Relaxed structures: Ni3In2Sb2

The amount of Co in Ni3In2Sb2 was varied, by putting it in place of one Ni atom (next to 3 In, 2 Ni and 3 Sb) in cells of 35 and 14 atoms. In each cell the atoms and the lattice relaxed.

Co substituting for Ni (next to 3 In, 2 Ni and 3 Sb) in Ni3In2Sb2 (Cm), 6.67% Co, relaxed in PBE:
35
Lattice="-6.1959 6.0996 -0.0078 -4.8296 -6.0943 -5.1159 -7.5575 -2.0338 5.1115" pbc="T T T"
In -7.148 -2.033 -4.118
Sb -4.389 -4.09 -3.572
Sb -10.583 -2 -3.577
Ni -8.892 -4.055 -3.406
Ni -8.856 0.006 -3.39
Ni -8.496 -6.094 -1.736
Ni -8.501 -2.034 -1.742
Ni -8.484 2.044 -1.732
In -6.694 -4.062 -1.617
In -12.889 -2.031 -1.629
In -6.689 -0.001 -1.624
Sb -9.953 -4.066 -0.922
Sb -16.159 -2.028 -0.923
Sb -3.753 -2.034 -0.906
Sb -9.945 0.009 -0.922
Ni -12.304 -4.064 -0.027
Co -18.459 -2.028 -0.005
Ni -6.103 -2.028 -0.015
Ni -12.299 -0.002 -0.031
Ni -6.112 2.037 -0.025
In -8.518 -2.035 0.989
In -14.705 0.011 0.993
In -2.296 0.003 0.993
In -8.511 2.032 1.004
Sb -11.937 -2.033 1.556
Sb -5.743 0.008 1.559
Sb -11.943 2.033 1.55
Ni -10.261 -4.081 1.707
Ni -10.247 0.008 1.702
Ni -10.254 4.068 1.718
Ni -9.881 -2.035 3.356
Ni -9.855 2.031 3.38
In -8.062 -0.03 3.502
In -14.255 2.063 3.5
Sb -11.319 0 4.192

Co substituting for Ni (next to 3 In, 2 Ni and 3 Sb) in Ni3In2Sb2 (Cm), 16.7% Co, relaxed in PBE:
14
Lattice="6.2083 -2.0168 0.0092 -1.3621 4.0351 5.1309 -1.3635 -4.0366 5.1317" pbc="T T T"
In 3.923 -2.025 1.013
Ni 2.185 -0.01 1.734
Ni 2.546 -2.027 3.403
In 4.336 -4.069 3.53
In 4.341 0.033 3.525
Sb 1.073 -0.004 4.221
Co -1.231 -4.035 5.143
Ni -1.284 -0.002 5.105
In 2.521 -2.009 6.138
Sb -0.92 -2.047 6.688
Sb -0.921 2.045 6.679
Ni 0.761 0.011 6.845
Ni 1.142 -2.012 8.516
Sb -0.302 0.002 9.354
